Relaxed structures: LaPd6Bi

In LaPd6Bi, one Bi atom in 4 was replaced by Si or Sn. All runs used one cell of 32 atoms, in which the atoms and the lattice relaxed.

LaPd6Bi (P4/mmm), relaxed in optPBE-vdW (VASP):
{"group": "P4/mmm", "cell": {"a": 4.22, "c": 8.345}, "sites": [["Bi", "1b", 0, 0, 0.5], ["La", "1a", 0, 0, 0], ["Pd", "1c", 0.5, 0.5, 0], ["Pd", "1d", 0.5, 0.5, 0.5], ["Pd", "4i", 0, 0.5, 0.2563]]}

LaPd6Bi (P4/mmm), relaxed in HSE06 (our DFT code):
{"group": "P4/mmm", "cell": {"a": 4.167, "c": 8.206}, "sites": [["Bi", "1b", 0, 0, 0.5], ["La", "1a", 0, 0, 0], ["Pd", "1c", 0.5, 0.5, 0], ["Pd", "1d", 0.5, 0.5, 0.5], ["Pd", "4i", 0, 0.5, 0.2585]]}

Si substituting for Bi in LaPd6Bi (P4/mmm), 1 in 4, relaxed in r2SCAN (our DFT code):
{"group": "I4/mmm", "cell": {"a": 8.386, "c": 16.027}, "sites": [["Bi", "2b", 0, 0, 0.5], ["Bi", "4c", 0, 0.5, 0], ["La", "4d", 0, 0.5, 0.25], ["La", "4e", 0, 0, 0.246], ["Pd", "8f", 0.25, 0.25, 0.25], ["Pd", "8h", 0.2411, 0.2411, 0.5], ["Pd", "16n", 0, 0.2358, 0.1083], ["Pd", "16n", 0, 0.2511, 0.3761], ["Si", "2a", 0, 0, 0]]}

Si substituting for Bi in LaPd6Bi (P4/mmm), 1 in 4, relaxed in PBEsol (our DFT code):
{"group": "I4/mmm", "cell": {"a": 8.252, "c": 16.015}, "sites": [["Bi", "2b", 0, 0, 0.5], ["Bi", "4c", 0, 0.5, 0], ["La", "4d", 0, 0.5, 0.25], ["La", "4e", 0, 0, 0.2481], ["Pd", "8f", 0.25, 0.25, 0.25], ["Pd", "8h", 0.2474, 0.2474, 0.5], ["Pd", "16n", 0, 0.2381, 0.113], ["Pd", "16n", 0, 0.2512, 0.3772], ["Si", "2a", 0, 0, 0]]}

Si substituting for Bi in LaPd6Bi (P4/mmm), 1 in 4, relaxed in optPBE-vdW (VASP):
{"group": "I4/mmm", "cell": {"a": 8.468, "c": 16.299}, "sites": [["Bi", "2b", 0, 0, 0.5], ["Bi", "4c", 0, 0.5, 0], ["La", "4d", 0, 0.5, 0.25], ["La", "4e", 0, 0, 0.247], ["Pd", "8f", 0.25, 0.25, 0.25], ["Pd", "8h", 0.2439, 0.2439, 0.5], ["Pd", "16n", 0, 0.2365, 0.1108], ["Pd", "16n", 0, 0.2511, 0.3763], ["Si", "2a", 0, 0, 0]]}

Si substituting for Bi in LaPd6Bi (P4/mmm), 1 in 4, relaxed in HSE06 (our DFT code):
{"group": "I4/mmm", "cell": {"a": 8.379, "c": 16.005}, "sites": [["Bi", "2b", 0, 0, 0.5], ["Bi", "4c", 0, 0.5, 0], ["La", "4d", 0, 0.5, 0.25], ["La", "4e", 0, 0, 0.2457], ["Pd", "8f", 0.25, 0.25, 0.25], ["Pd", "8h", 0.2395, 0.2395, 0.5], ["Pd", "16n", 0, 0.2364, 0.1076], ["Pd", "16n", 0, 0.2512, 0.3761], ["Si", "2a", 0, 0, 0]]}

Sn substituting for Bi in LaPd6Bi (P4/mmm), 1 in 4, relaxed in r2SCAN (our DFT code):
{"group": "I4/mmm", "cell": {"a": 8.331, "c": 16.373}, "sites": [["Bi", "2b", 0, 0, 0.5], ["Bi", "4c", 0, 0.5, 0], ["La", "4d", 0, 0.5, 0.25], ["La", "4e", 0, 0, 0.2508], ["Pd", "8f", 0.25, 0.25, 0.25], ["Pd", "8h", 0.2453, 0.2453, 0], ["Pd", "16n", 0, 0.2455, 0.12], ["Pd", "16n", 0, 0.2506, 0.3798], ["Sn", "2a", 0, 0, 0]]}

Sn substituting for Bi in LaPd6Bi (P4/mmm), 1 in 4, relaxed in PBEsol (our DFT code):
{"group": "I4/mmm", "cell": {"a": 8.234, "c": 16.253}, "sites": [["Bi", "2b", 0, 0, 0.5], ["Bi", "4c", 0, 0.5, 0], ["La", "4d", 0, 0.5, 0.25], ["La", "4e", 0, 0, 0.2506], ["Pd", "8f", 0.25, 0.25, 0.25], ["Pd", "8h", 0.2458, 0.2458, 0], ["Pd", "16n", 0, 0.246, 0.1207], ["Pd", "16n", 0, 0.2506, 0.3791], ["Sn", "2a", 0, 0, 0]]}

Sn substituting for Bi in LaPd6Bi (P4/mmm), 1 in 4, relaxed in optPBE-vdW (VASP):
{"group": "I4/mmm", "cell": {"a": 8.427, "c": 16.616}, "sites": [["Bi", "2b", 0, 0, 0.5], ["Bi", "4c", 0, 0.5, 0], ["La", "4d", 0, 0.5, 0.25], ["La", "4e", 0, 0, 0.2509], ["Pd", "8f", 0.25, 0.25, 0.25], ["Pd", "8h", 0.2452, 0.2452, 0], ["Pd", "16n", 0, 0.2455, 0.1207], ["Pd", "16n", 0, 0.2507, 0.3792], ["Sn", "2a", 0, 0, 0]]}

Sn substituting for Bi in LaPd6Bi (P4/mmm), 1 in 4, relaxed in HSE06 (our DFT code):
{"group": "I4/mmm", "cell": {"a": 8.323, "c": 16.352}, "sites": [["Bi", "2b", 0, 0, 0.5], ["Bi", "4c", 0, 0.5, 0], ["La", "4d", 0, 0.5, 0.25], ["La", "4e", 0, 0, 0.2507], ["Pd", "8f", 0.25, 0.25, 0.25], ["Pd", "8h", 0.2455, 0.2455, 0], ["Pd", "16n", 0, 0.246, 0.12], ["Pd", "16n", 0, 0.2506, 0.3802], ["Sn", "2a", 0, 0, 0]]}
